Tetragonal PdCuZn2 from first principles

This crystal was derived from AgCuZn2 (P4/mmm) by replacing Ag by Pd.

How was it computed?
r2SCAN: meta-GGA DFT (our DFT code), gave the structure
PBEsol: plane-wave DFT (our DFT code), relaxed for itself

Computing times, on virtual CPUs of a shared AMD EPYC server
Method | k-points | One run
r2SCAN (our DFT code) | 12×12×6 | 32 s on 1 CPU
PBEsol (our DFT code) | 12×12×6 | 25 s on 1 CPU
HLE17 (VASP) | 12×12×6 | not given
SCAN (VASP) | 12×12×6 | not given
HSE06 (our DFT code) | 10×10×5 | 51 s on 2 CPUs
HSE03 (our DFT code) | 10×10×5 | 48 s on 2 CPUs
One run is the wall time to compute the 4-atom cell from scratch, at fixed geometry with those k-points, plus any analysis of its bands, orbitals and charges, which differs between methods.

The plasma energy is the unscreened one, from the bands' slopes on the Fermi surface, which was sampled on a fine grid of its own, and not on the k-mesh. It is not the plasmon's energy, which is shifted by transitions between bands. Among metals that have been measured, Drude fits to optical data mostly come within 10% of such values for simple and noble metals. They are up to about 40% lower for transition metals and their compounds, and lower still for strongly correlated ones. The mean over directions is a root mean square. The product ρλ of resistivity and mean free path follows from the Fermi surface alone, which was sampled on a fine grid of its own, and not on the k-mesh. It assumes one mean free path λ for all electrons, and gives neither ρ nor λ by itself. The smaller it is, the less resistivity a thin film's or wire's surfaces add. As a guide to real films it is rough: among metals that have been measured, fits to resistivity against thickness match it for some, and are larger for most, at times tenfold. The mean over directions is a harmonic one.

Where are the atoms?
The crystal is tetragonal, P4/mmm (No. 123), with a = 2.996 Å, c = 5.895 Å. Its sites are Cu 1a (0, 0, 0); Zn 2h (1/2, 1/2, 0.238); Pd 1b (0, 0, 1/2).

What does the calculation predict?
Property | r2SCAN | PBEsol
Formation energy (eV/atom) | −0.329 | −0.318
Volume per atom (Å³) | 13.23 | 13.05
Drude plasma energy (mean over directions), in eV | 8.15 | 7.94
Resistivity times mean free path, ρλ (mean over directions), in 10⁻¹⁶ Ω m² | 8.1 | 8.1

It has no band gap in r2SCAN. It has none in HSE06 or HSE03 either.

What is known of its stability?
At 0 K, the machine-learned potential PET-OMAD-S finds a vibration that is very soft or unstable.